Cubic Fe7Ru from first principles

Fe7Ru was modelled from Fe (Im-3m) by replacing 12.5% of the Fe by Ru in an ordered pattern.

The geometry is from PBEsol (GPAW, 650 eV cutoff) under symmetry constraints. Values from the machine-learned potential SevenNet-l3i5, r2SCAN (VASP) and LDA (VASP) follow a separate relaxation.

Computing times, on virtual CPUs of a shared server
Method | k-points | One run
PBEsol (GPAW) | 9×9×9 | 1.9 min on 8 CPUs
LDA (VASP) | 9×9×9 | not given
r2SCAN (VASP) | 9×9×9 | not given
SevenNet-l3i5 | n/a | 1 s on 1 CPU
One run is the wall time to compute the 8-atom cell from scratch, at fixed geometry with those k-points, plus any analysis of its bands, orbitals and charges, which differs between methods.

The density of states is a broadened average over interpolated bands, and can be 20% or more from the value at the Fermi level itself. The spins were started parallel, and another order may lie lower.

{"space_group": "Im-3m (No. 229)", "abc_angstrom": [5.693, 5.693, 5.693], "angles": [90, 90, 90], "sites": [["Ru", "2a", 0, 0, 0], ["Fe", "8c", 0.25, 0.25, 0.25], ["Fe", "6b", 0, 0, 0.5]]}

Property | Method and value
Formation energy (eV/atom) | PBEsol gives 0.070, SevenNet-l3i5 gives 0.037, r2SCAN gives 0.019, LDA gives 0.093
Spin moment per atom (μB) | PBEsol gives 2.10, r2SCAN gives 2.51, LDA gives 1.84
Volume per atom (Å³) | PBEsol gives 11.53, SevenNet-l3i5 gives 11.63, r2SCAN gives 12.18, LDA gives 10.89
Bulk modulus (GPa) | SevenNet-l3i5 gives 138
Density of states at E_F (states/eV per atom) | PBEsol gives 1.03, r2SCAN gives 0.81, LDA gives 1.22

It has no band gap in PBEsol, and the states at the Fermi level are mainly Fe d.

At 0 K, SevenNet-l3i5 finds no imaginary vibration in a supercell of 64 atoms. In PBEsol it is unstable against its elements.